Relaxed structures: BrCl

One point defect at a time was put into BrCl: Cl vacancy; Br-on-Cl antisite. The perfect cell has 32 atoms. Its lattice was held, and the atoms relaxed.

A neutral Cl vacancy in BrCl (Cmcm), 32-atom cell, spin-polarized, relaxed in r2SCAN+D3(BJ) (VASP):
31
Lattice="-6.4586 0 7.7005 6.4586 0 7.7005 6.4586 9.2173 0" pbc="T T T"
Cl 0.009 1.376 1.837
Cl 3.23 3.681 1.85
Br 6.476 9.192 3.741
Br 3.23 2.256 3.767
Br 0.032 4.552 3.802
Br 3.23 6.828 3.978
Cl -3.229 0.837 5.693
Cl 3.23 0.828 5.691
Cl 0.018 3.145 5.713
Cl 6.441 3.145 5.713
Cl 6.498 7.749 5.688
Cl 3.23 5.651 5.856
Br -3.229 2.254 7.623
Br 3.23 2.26 7.607
Br -0.001 4.578 7.647
Br 6.46 4.578 7.647
Br 6.46 9.15 7.594
Br 9.688 6.879 7.658
Br 3.23 8.026 9.267
Cl -0.008 1.376 9.538
Cl 3.23 3.689 9.535
Cl 9.688 8.307 9.536
Cl -0.063 5.984 9.563
Cl 6.522 5.984 9.563
Br 3.23 6.84 11.31
Br 6.442 9.192 11.442
Br 3.23 2.271 11.461
Br -0.031 4.552 11.502
Cl 6.42 7.749 13.388
Cl 3.23 5.427 13.477
Br 6.458 9.15 15.295

A neutral Cl vacancy in BrCl (Cmcm), 32-atom cell, spin-polarized, relaxed in rev-vdW-DF2 (VASP):
31
Lattice="-6.4515 0 7.7981 6.4515 0 7.7981 6.4515 9.0045 0" pbc="T T T"
Cl 0.016 1.379 1.858
Cl 3.226 3.658 1.893
Br 3.226 2.193 3.823
Br 0.032 4.454 3.835
Br 6.473 8.963 3.807
Br 3.226 6.696 4.044
Cl 3.226 0.737 5.746
Cl -3.225 0.8 5.78
Cl 0.023 3.038 5.779
Cl 6.429 3.038 5.779
Cl 6.498 7.529 5.758
Cl 3.226 5.564 6.001
Br -3.225 2.236 7.74
Br 3.226 2.18 7.697
Br 0.009 4.477 7.731
Br 6.443 4.477 7.731
Br 6.445 8.947 7.707
Br 9.678 6.716 7.753
Br 3.226 7.804 9.318
Cl 3.226 3.621 9.636
Cl -0.016 1.379 9.656
Cl -0.066 5.89 9.677
Cl 6.518 5.89 9.677
Cl 9.678 8.128 9.688
Br 3.226 6.662 11.434
Br 3.226 2.213 11.611
Br -0.031 4.454 11.633
Br 6.431 8.963 11.605
Cl 3.226 5.284 13.621
Cl 6.406 7.529 13.556
Br 6.459 8.947 15.505

A neutral Br-on-Cl antisite in BrCl (Cmcm), 32-atom cell, relaxed in r2SCAN+D3(BJ) (VASP):
{"group": "Fmm2", "cell": {"a": 12.917, "b": 15.401, "c": 18.435}, "sites": [["Br", "4a", 0, 0, 0.083], ["Br", "8c", 0, 0.1238, 0.4995], ["Br", "8c", 0, 0.1246, 0.7517], ["Br", "8c", 0, 0.1254, 0.2501], ["Br", "8c", 0, 0.1274, 0.0004], ["Br", "16e", 0.2486, 0.1252, 0.6261], ["Br", "16e", 0.2496, 0.125, 0.8758], ["Cl", "4a", 0, 0, 0.3271], ["Cl", "4a", 0, 0, 0.5792], ["Cl", "4a", 0, 0, 0.8292], ["Cl", "8b", 0.25, 0.25, 0.0487], ["Cl", "8b", 0.25, 0.25, 0.2985], ["Cl", "8c", 0, 0.2456, 0.4202], ["Cl", "8c", 0, 0.249, 0.6735], ["Cl", "8d", 0.2478, 0, 0.7035], ["Cl", "8d", 0.2493, 0, 0.9531]]}

A neutral Br-on-Cl antisite in BrCl (Cmcm), 32-atom cell, relaxed in rev-vdW-DF2 (VASP):
{"group": "Fmm2", "cell": {"a": 12.903, "b": 15.596, "c": 18.009}, "sites": [["Br", "4a", 0, 0, 0.0859], ["Br", "8c", 0, 0.1239, 0.4994], ["Br", "8c", 0, 0.1245, 0.752], ["Br", "8c", 0, 0.1256, 0.2496], ["Br", "8c", 0, 0.1273, 0.0007], ["Br", "16e", 0.2484, 0.1252, 0.626], ["Br", "16e", 0.2498, 0.125, 0.8758], ["Cl", "4a", 0, 0, 0.3287], ["Cl", "4a", 0, 0, 0.5812], ["Cl", "4a", 0, 0, 0.8319], ["Cl", "8b", 0.25, 0.25, 0.0465], ["Cl", "8b", 0.25, 0.25, 0.2962], ["Cl", "8c", 0, 0.2459, 0.418], ["Cl", "8c", 0, 0.2486, 0.6711], ["Cl", "8d", 0.2474, 0, 0.7057], ["Cl", "8d", 0.2498, 0, 0.9553]]}
